Relaxed structures: MgSiAs2

The amount of Sn in MgSiAs2 was varied, by putting it in place of one As atom in cells of 64, 40 and 16 atoms. In each cell the atoms and the lattice relaxed.

MgSiAs2 (I-42d), relaxed in LAK (VASP):
{"group": "I-42d", "cell": {"a": 5.93, "c": 10.921}, "sites": [["As", "8d", 0.215, 0.25, 0.625], ["Mg", "4a", 0, 0, 0], ["Si", "4b", 0, 0, 0.5]]}

MgSiAs2 (I-42d), relaxed in B3LYP (our DFT code):
{"group": "I-42d", "cell": {"a": 5.94, "c": 10.965}, "sites": [["As", "8d", 0.2154, 0.25, 0.625], ["Mg", "4a", 0, 0, 0], ["Si", "4b", 0, 0, 0.5]]}

Sn substituting for As in MgSiAs2 (I-42d), 3.12% Sn, spin-polarized, relaxed in HSE06 (our DFT code):
{"group": "C2", "cell": {"a": 24.419, "b": 11.894, "c": 11.858, "beta": 118.53}, "sites": [["As", "2a", 0, 0.7931, 0], ["As", "2b", 0, 0.2927, 0.5], ["As", "2b", 0, 0.7955, 0.5], ["As", "4c", 0.001, 0.0765, 0.255], ["As", "4c", 0.0025, 0.5843, 0.256], ["As", "4c", 0.123, 0.3119, 0.8578], ["As", "4c", 0.1241, 0.562, 0.6443], ["As", "4c", 0.1245, 0.8123, 0.8566], ["As", "4c", 0.1261, 0.8126, 0.3578], ["As", "4c", 0.1261, 0.0628, 0.6468], ["As", "4c", 0.127, 0.0591, 0.1478], ["As", "4c", 0.1284, 0.3093, 0.3653], ["As", "4c", 0.1285, 0.5658, 0.1506], ["As", "4c", 0.2486, 0.3305, 0.7517], ["As", "4c", 0.2494, 0.5415, 0.5006], ["As", "4c", 0.2495, 0.8304, 0.7497], ["As", "4c", 0.2497, 0.5429, 0.9993], ["Mg", "4c", 0.0622, 0.9391, 0.9382], ["Mg", "4c", 0.0635, 0.4357, 0.4389], ["Mg", "4c", 0.0645, 0.9373, 0.4423], ["Mg", "4c", 0.0661, 0.4573, 0.9363], ["Mg", "4c", 0.1872, 0.6864, 0.5628], ["Mg", "4c", 0.1874, 0.1871, 0.0638], ["Mg", "4c", 0.1888, 0.6893, 0.0624], ["Mg", "4c", 0.1905, 0.1849, 0.5681], ["Si", "4c", 0.0617, 0.1867, 0.6872], ["Si", "4c", 0.0619, 0.6897, 0.6862], ["Si", "4c", 0.0636, 0.6895, 0.1889], ["Si", "4c", 0.067, 0.1817, 0.2], ["Si", "4c", 0.186, 0.4374, 0.8131], ["Si", "4c", 0.1876, 0.9371, 0.8138], ["Si", "4c", 0.188, 0.4352, 0.3148], ["Si", "4c", 0.1894, 0.9349, 0.3133], ["Sn", "2a", 0, 0.2967, 0]]}

Sn substituting for As in MgSiAs2 (I-42d), 3.12% Sn, spin-polarized, relaxed in PBEsol (our DFT code):
{"group": "C2", "cell": {"a": 24.239, "b": 11.918, "c": 11.883, "beta": 118.79}, "sites": [["As", "2a", 0, 0.7929, 0], ["As", "2b", 0, 0.2928, 0.5], ["As", "2b", 0, 0.7963, 0.5], ["As", "4c", 0.0012, 0.0757, 0.2556], ["As", "4c", 0.0028, 0.5838, 0.2566], ["As", "4c", 0.1228, 0.3116, 0.8582], ["As", "4c", 0.1238, 0.5619, 0.6439], ["As", "4c", 0.1242, 0.8124, 0.8569], ["As", "4c", 0.1262, 0.8125, 0.358], ["As", "4c", 0.1265, 0.0595, 0.1472], ["As", "4c", 0.1266, 0.0632, 0.6473], ["As", "4c", 0.1288, 0.3086, 0.3662], ["As", "4c", 0.1292, 0.566, 0.1515], ["As", "4c", 0.2486, 0.3305, 0.7521], ["As", "4c", 0.2493, 0.5413, 0.501], ["As", "4c", 0.2494, 0.83, 0.7496], ["As", "4c", 0.2498, 0.5431, 0.9992], ["Mg", "4c", 0.0619, 0.9393, 0.9382], ["Mg", "4c", 0.0637, 0.4352, 0.439], ["Mg", "4c", 0.0651, 0.9375, 0.4434], ["Mg", "4c", 0.0665, 0.458, 0.9369], ["Mg", "4c", 0.1871, 0.6862, 0.5628], ["Mg", "4c", 0.1872, 0.187, 0.064], ["Mg", "4c", 0.1891, 0.6895, 0.0621], ["Mg", "4c", 0.1913, 0.1846, 0.5691], ["Si", "4c", 0.0616, 0.1865, 0.6871], ["Si", "4c", 0.0616, 0.6899, 0.686], ["Si", "4c", 0.0638, 0.6894, 0.189], ["Si", "4c", 0.0664, 0.1824, 0.1995], ["Si", "4c", 0.1857, 0.4375, 0.8131], ["Si", "4c", 0.1876, 0.937, 0.8141], ["Si", "4c", 0.1882, 0.4346, 0.3153], ["Si", "4c", 0.1893, 0.935, 0.3127], ["Sn", "2a", 0, 0.2986, 0]]}

Sn substituting for As in MgSiAs2 (I-42d), 3.12% Sn, spin-polarized, relaxed in r2SCAN (our DFT code):
{"group": "C2", "cell": {"a": 24.413, "b": 11.889, "c": 11.85, "beta": 118.52}, "sites": [["As", "2a", 0, 0.7934, 0], ["As", "2b", 0, 0.293, 0.5], ["As", "2b", 0, 0.7959, 0.5], ["As", "4c", 0.001, 0.0762, 0.2549], ["As", "4c", 0.0025, 0.584, 0.256], ["As", "4c", 0.123, 0.3119, 0.8581], ["As", "4c", 0.1241, 0.562, 0.6439], ["As", "4c", 0.1245, 0.8123, 0.857], ["As", "4c", 0.1261, 0.8127, 0.3581], ["As", "4c", 0.1261, 0.0627, 0.6464], ["As", "4c", 0.127, 0.0591, 0.1474], ["As", "4c", 0.1284, 0.3094, 0.3656], ["As", "4c", 0.1285, 0.5658, 0.1502], ["As", "4c", 0.2486, 0.3301, 0.7516], ["As", "4c", 0.2494, 0.5419, 0.5006], ["As", "4c", 0.2496, 0.8301, 0.7497], ["As", "4c", 0.2498, 0.5433, 0.9993], ["Mg", "4c", 0.0622, 0.939, 0.9381], ["Mg", "4c", 0.0635, 0.4357, 0.4388], ["Mg", "4c", 0.0644, 0.9373, 0.4422], ["Mg", "4c", 0.0661, 0.4571, 0.9362], ["Mg", "4c", 0.1873, 0.6864, 0.5628], ["Mg", "4c", 0.1874, 0.1871, 0.0638], ["Mg", "4c", 0.1889, 0.6893, 0.0624], ["Mg", "4c", 0.1904, 0.1849, 0.568], ["Si", "4c", 0.0617, 0.1866, 0.6872], ["Si", "4c", 0.0619, 0.6897, 0.6861], ["Si", "4c", 0.0637, 0.6895, 0.189], ["Si", "4c", 0.0669, 0.1817, 0.1998], ["Si", "4c", 0.1861, 0.4374, 0.8131], ["Si", "4c", 0.1876, 0.9371, 0.8138], ["Si", "4c", 0.188, 0.4352, 0.3149], ["Si", "4c", 0.1894, 0.9349, 0.3133], ["Sn", "2a", 0, 0.2974, 0]]}

Sn substituting for As in MgSiAs2 (I-42d), 3.12% Sn, spin-polarized, relaxed in B3LYP (our DFT code):
{"group": "C2", "cell": {"a": 24.951, "b": 11.929, "c": 11.898, "beta": 118.03}, "sites": [["As", "2a", 0, 0.7949, 0], ["As", "2b", 0, 0.2942, 0.5], ["As", "2b", 0, 0.7964, 0.5], ["As", "4c", 0.0009, 0.0759, 0.2542], ["As", "4c", 0.0019, 0.5829, 0.2552], ["As", "4c", 0.1237, 0.3117, 0.859], ["As", "4c", 0.1244, 0.5619, 0.643], ["As", "4c", 0.1247, 0.8124, 0.8579], ["As", "4c", 0.1256, 0.0623, 0.6445], ["As", "4c", 0.1258, 0.8126, 0.3591], ["As", "4c", 0.1269, 0.059, 0.1466], ["As", "4c", 0.1278, 0.5653, 0.1481], ["As", "4c", 0.1279, 0.31, 0.3658], ["As", "4c", 0.249, 0.3288, 0.7514], ["As", "4c", 0.2496, 0.5435, 0.5004], ["As", "4c", 0.2497, 0.8291, 0.7496], ["As", "4c", 0.2498, 0.5444, 0.9997], ["Mg", "4c", 0.0623, 0.9388, 0.9381], ["Mg", "4c", 0.0632, 0.436, 0.4387], ["Mg", "4c", 0.0636, 0.9371, 0.4409], ["Mg", "4c", 0.0662, 0.4561, 0.9354], ["Mg", "4c", 0.1872, 0.6863, 0.5627], ["Mg", "4c", 0.1874, 0.1867, 0.0641], ["Mg", "4c", 0.1885, 0.689, 0.0624], ["Mg", "4c", 0.1894, 0.1854, 0.567], ["Si", "4c", 0.0617, 0.1865, 0.6872], ["Si", "4c", 0.0621, 0.6894, 0.6863], ["Si", "4c", 0.0634, 0.6894, 0.1888], ["Si", "4c", 0.0668, 0.1822, 0.1989], ["Si", "4c", 0.1867, 0.4372, 0.8131], ["Si", "4c", 0.1876, 0.9371, 0.8134], ["Si", "4c", 0.188, 0.4356, 0.3149], ["Si", "4c", 0.1891, 0.935, 0.3135], ["Sn", "2a", 0, 0.299, 0]]}

Sn substituting for As in MgSiAs2 (I-42d), 5% Sn, spin-polarized, relaxed in HSE06 (our DFT code):
40
Lattice="-0.0768 0.0022 10.7602 2.9282 8.9421 5.3606 -8.9368 2.981 5.4449" pbc="T T T"
Mg -0.076 3.202 2.58
As -1.531 4.738 4.05
Mg -2.953 2.948 5.34
Si -0.047 5.977 5.402
Mg -8.918 2.983 5.451
As -4.645 4.428 6.661
As -1.322 7.473 6.713
As -1.383 1.461 6.812
As 1.156 4.513 6.808
Si -5.898 2.924 8.004
Mg -3.004 5.924 8.046
Si -0.092 2.963 8.098
Si -0.06 8.941 8.07
As -1.57 4.222 9.446
As -4.46 7.632 9.417
As 1.369 7.651 9.422
As -1.542 10.197 9.402
As -4.509 1.672 9.46
Sn -7.473 4.292 9.472
Mg -0.102 5.954 10.739
Si -3.007 8.916 10.745
Si -3.055 2.964 10.784
Si 2.797 8.895 10.843
Mg -5.955 6.18 10.936
As -1.774 1.487 12.139
As -4.333 4.455 12.133
As -1.777 7.434 12.122
As -4.272 10.386 12.079
Mg -6.042 2.987 13.505
Si -3.083 5.983 13.459
Mg -0.1 8.896 13.53
Mg -6.024 9.005 13.513
As -4.572 7.237 14.799
As 1.409 7.182 14.825
As -7.524 4.691 14.853
Si -6.018 5.949 16.16
Mg -3.129 8.971 16.167
As -7.268 7.476 17.468
As -4.828 10.412 17.581
Si -6.053 8.908 18.902

Sn substituting for As in MgSiAs2 (I-42d), 5% Sn, spin-polarized, relaxed in PBEsol (our DFT code):
40
Lattice="-0.0831 0.0057 10.6566 2.9333 8.9615 5.3102 -8.956 2.9858 5.3985" pbc="T T T"
Mg -0.076 3.209 2.541
As -1.531 4.743 4.011
Mg -2.953 2.946 5.277
Mg -8.935 2.989 5.411
Si -0.048 5.991 5.353
As -4.646 4.429 6.589
As -1.335 7.492 6.641
As -1.398 1.461 6.755
As 1.15 4.531 6.763
Si -5.917 2.942 7.932
Si -0.102 2.968 8.026
Mg -3.009 5.932 7.962
Si -0.068 8.956 7.995
As -4.466 7.636 9.33
As 1.367 7.667 9.337
As -1.553 10.222 9.309
As -4.53 1.673 9.372
As -1.582 4.232 9.363
Sn -7.479 4.326 9.396
Mg -0.108 5.965 10.637
Si -3.015 8.934 10.645
Si -3.071 2.968 10.684
Si 2.799 8.93 10.732
Mg -5.971 6.205 10.86
As -1.782 1.486 12.027
As -4.35 4.461 12.022
As -1.777 7.451 12.009
As -4.285 10.409 11.971
Si -3.092 5.998 13.328
Mg -6.067 2.997 13.374
Mg -0.106 8.91 13.417
Mg -6.04 9.035 13.391
As -7.546 4.697 14.718
As 1.414 7.198 14.691
As -4.589 7.255 14.652
Si -6.03 5.959 16.005
Mg -3.154 8.995 16.011
As -7.283 7.493 17.299
As -4.845 10.441 17.413
Si -6.068 8.927 18.727

Sn substituting for As in MgSiAs2 (I-42d), 5% Sn, spin-polarized, relaxed in r2SCAN (our DFT code):
40
Lattice="-0.0762 0.0028 10.7618 2.927 8.9378 5.362 -8.9294 2.9788 5.4454" pbc="T T T"
Mg -0.077 3.198 2.581
As -1.529 4.73 4.051
Mg -2.951 2.947 5.343
Si -0.046 5.975 5.403
Mg -8.91 2.98 5.452
As -4.638 4.427 6.663
As -1.324 7.468 6.715
As -1.385 1.461 6.814
As 1.161 4.51 6.808
Si -5.895 2.922 8.005
Mg -3.002 5.922 8.047
Si -0.091 2.962 8.099
Si -0.059 8.936 8.073
As -1.569 4.226 9.447
As -4.456 7.624 9.418
As 1.371 7.644 9.424
As -1.54 10.196 9.404
As -4.506 1.667 9.462
Sn -7.465 4.298 9.474
Mg -0.1 5.952 10.741
Si -3.004 8.912 10.747
Si -3.052 2.963 10.784
Si 2.798 8.891 10.845
Mg -5.948 6.174 10.936
As -1.767 1.484 12.141
As -4.333 4.452 12.135
As -1.771 7.43 12.124
As -4.272 10.38 12.082
Mg -6.036 2.985 13.506
Si -3.079 5.98 13.461
Mg -0.1 8.892 13.529
Mg -6.018 8.999 13.514
As -4.566 7.238 14.803
As 1.408 7.184 14.826
As -7.517 4.684 14.855
Si -6.012 5.946 16.162
Mg -3.124 8.965 16.171
As -7.266 7.472 17.471
As -4.818 10.407 17.583
Si -6.047 8.904 18.904

Sn substituting for As in MgSiAs2 (I-42d), 5% Sn, spin-polarized, relaxed in B3LYP (our DFT code):
40
Lattice="-0.0674 0.0013 11.0343 2.9453 8.9772 5.499 -8.9694 2.9924 5.5752" pbc="T T T"
Mg -0.084 3.207 2.654
As -1.536 4.739 4.153
Mg -2.968 2.966 5.493
Si -0.041 6 5.536
Mg -8.949 2.989 5.58
As -4.651 4.452 6.843
As -1.334 7.496 6.892
As -1.39 1.468 6.974
As 1.193 4.523 6.961
Si -5.925 2.933 8.212
Si -0.079 2.974 8.298
Mg -3.015 5.951 8.258
Si -0.051 8.975 8.279
As -1.536 10.257 9.646
As -4.517 1.662 9.692
Sn -7.502 4.327 9.703
As -1.565 4.258 9.677
As -4.475 7.658 9.656
As 1.388 7.665 9.662
Si -3.056 2.975 11.049
Mg -0.091 5.978 11.013
Si -3.013 8.956 11.02
Si 2.828 8.925 11.117
Mg -5.96 6.192 11.188
As -1.755 1.49 12.441
As -4.355 4.473 12.437
As -1.762 7.463 12.427
As -4.298 10.427 12.39
Mg -6.054 2.992 13.84
Si -3.084 6.006 13.804
Mg -0.088 8.937 13.854
Mg -6.041 9.028 13.85
As -7.54 4.691 15.223
As 1.42 7.234 15.193
As -4.576 7.283 15.183
Si -6.033 5.971 16.57
Mg -3.115 8.999 16.578
As -7.308 7.503 17.918
As -4.814 10.447 18.017
Si -6.064 8.947 19.373

Sn substituting for As in MgSiAs2 (I-42d), 12.5% Sn, spin-polarized, relaxed in HSE06 (our DFT code):
16
Lattice="2.8708 3.0188 5.3876 -3.068 -3.0102 5.4932 5.9398 -6.0298 -0.115" pbc="T T T"
As 1.668 -1.561 1.268
As 4.185 -4.477 1.389
As 4.381 -7.335 3.971
As 1.393 -4.801 4.043
As 4.374 -1.318 4.025
Sn 1.45 1.295 4.066
Mg 2.868 -3.028 5.316
Si 5.835 -0.015 5.319
Mg 2.909 -8.816 5.5
Si -0.137 -0.068 5.519
As 4.55 -4.513 6.68
As 1.175 -1.596 6.744
Mg 2.794 -5.805 8.073
Si -0.085 -3.097 8.066
Si 5.77 -3.019 8.059
Mg 2.81 -0.016 8.088

Sn substituting for As in MgSiAs2 (I-42d), 12.5% Sn, spin-polarized, relaxed in PBEsol (our DFT code):
16
Lattice="2.864 3.0288 5.3275 -3.0831 -3.0141 5.4404 5.9423 -6.0384 -0.1291" pbc="T T T"
As 1.658 -1.571 1.258
As 4.184 -4.483 1.391
As 4.374 -7.358 3.914
As 1.374 -4.818 3.991
As 4.363 -1.32 3.978
Sn 1.475 1.33 4.039
Mg 2.85 -3.037 5.233
Si 5.827 -0.013 5.26
Si -0.138 -0.054 5.437
Mg 2.904 -8.813 5.469
As 4.537 -4.521 6.58
As 1.166 -1.599 6.65
Mg 2.786 -5.805 7.984
Si -0.109 -3.081 7.976
Si 5.75 -3.029 7.963
Mg 2.786 -0.016 7.99

Sn substituting for As in MgSiAs2 (I-42d), 12.5% Sn, spin-polarized, relaxed in r2SCAN (our DFT code):
16
Lattice="2.871 3.0162 5.3941 -3.0632 -3.0075 5.4971 5.9341 -6.0237 -0.1125" pbc="T T T"
As 1.665 -1.563 1.272
As 4.187 -4.477 1.387
As 4.379 -7.33 3.977
As 1.394 -4.79 4.048
As 4.371 -1.32 4.031
Sn 1.45 1.308 4.07
Mg 2.868 -3.024 5.326
Si 5.833 -0.016 5.325
Mg 2.915 -8.814 5.508
Si -0.133 -0.065 5.523
As 4.543 -4.508 6.691
As 1.18 -1.592 6.751
Mg 2.788 -5.804 8.077
Si -0.083 -3.092 8.075
Si 5.768 -3.017 8.07
Mg 2.81 -0.016 8.097

Sn substituting for As in MgSiAs2 (I-42d), 12.5% Sn, spin-polarized, relaxed in LAK (VASP):
16
Lattice="2.8904 3.0271 5.5096 -3.071 -3.019 5.6084 5.9613 -6.046 -0.1078" pbc="T T T"
As 1.672 -1.569 1.305
As 4.222 -4.498 1.406
As 4.399 -7.366 4.073
As 1.408 -4.791 4.138
As 4.4 -1.331 4.113
Sn 1.451 1.315 4.15
Mg 2.893 -3.03 5.449
Si 5.865 -0.018 5.441
Mg 2.939 -8.857 5.617
Si -0.136 -0.071 5.644
As 4.561 -4.522 6.844
As 1.2 -1.594 6.898
Mg 2.799 -5.821 8.24
Si -0.067 -3.109 8.242
Si 5.807 -3.024 8.248
Mg 2.833 -0.017 8.273
